Relaxed structures: RbKSr2Bi2

In RbKSr2Bi2, a fraction x of the Rb atoms was replaced by Cs. Every composition used one cell of 12 atoms with 2 of these sites, and the atoms and the lattice relaxed.

RbKSr2Bi2 (P4mm), relaxed in HSE06 (VASP):
{"group": "P4mm", "cell": {"a": 5.721, "c": 8.681}, "sites": [["Bi", "1a", 0, 0, 0.4249], ["Bi", "1b", 0.5, 0.5, 0.8413], ["K", "1b", 0.5, 0.5, 0.2567], ["Rb", "1a", 0, 0, 0.0031], ["Sr", "2c", 0, 0.5, 0.6318]]}

RbKSr2Bi2 (P4mm), relaxed in PBEsol (VASP):
{"group": "P4mm", "cell": {"a": 5.641, "c": 8.588}, "sites": [["Bi", "1a", 0, 0, 0.8437], ["Bi", "1b", 0.5, 0.5, 0.4224], ["K", "1a", 0, 0, 0.2584], ["Rb", "1b", 0.5, 0.5, 0.0016], ["Sr", "2c", 0, 0.5, 0.6318]]}

RbKSr2Bi2 (P4mm), relaxed in r2SCAN (VASP):
{"group": "P4mm", "cell": {"a": 5.718, "c": 8.655}, "sites": [["Bi", "1a", 0, 0, 0.8414], ["Bi", "1b", 0.5, 0.5, 0.425], ["K", "1a", 0, 0, 0.257], ["Rb", "1b", 0.5, 0.5, 0.0026], ["Sr", "2c", 0, 0.5, 0.6318]]}

CsRbK2Sr4Bi4 (I4mm), relaxed in PBEsol (VASP):
{"group": "I4mm", "cell": {"a": 8.003, "c": 17.272}, "sites": [["Bi", "2a", 0, 0, 0.2142], ["Bi", "2a", 0, 0, 0.7109], ["Bi", "4b", 0, 0.5, 0.421], ["Cs", "2a", 0, 0, 0.0001], ["K", "4b", 0, 0.5, 0.1293], ["Rb", "2a", 0, 0, 0.5001], ["Sr", "8c", 0.2496, 0.2496, 0.8159]]}

CsKSr2Bi2 (P4mm), relaxed in HSE06 (VASP):
{"group": "P4mm", "cell": {"a": 5.758, "c": 8.807}, "sites": [["Bi", "1a", 0, 0, 0.8377], ["Bi", "1b", 0.5, 0.5, 0.4304], ["Cs", "1b", 0.5, 0.5, 0.0008], ["K", "1a", 0, 0, 0.2573], ["Sr", "2c", 0, 0.5, 0.6317]]}

CsKSr2Bi2 (P4mm), relaxed in PBEsol (VASP):
{"group": "P4mm", "cell": {"a": 5.674, "c": 8.693}, "sites": [["Bi", "1a", 0, 0, 0.8404], ["Bi", "1b", 0.5, 0.5, 0.4274], ["Cs", "1b", 0.5, 0.5, 0.999], ["K", "1a", 0, 0, 0.2589], ["Sr", "2c", 0, 0.5, 0.6319]]}

CsKSr2Bi2 (P4mm), relaxed in r2SCAN (VASP):
{"group": "P4mm", "cell": {"a": 5.757, "c": 8.787}, "sites": [["Bi", "1a", 0, 0, 0.8375], ["Bi", "1b", 0.5, 0.5, 0.431], ["Cs", "1b", 0.5, 0.5, 0.0004], ["K", "1a", 0, 0, 0.2571], ["Sr", "2c", 0, 0.5, 0.6318]]}
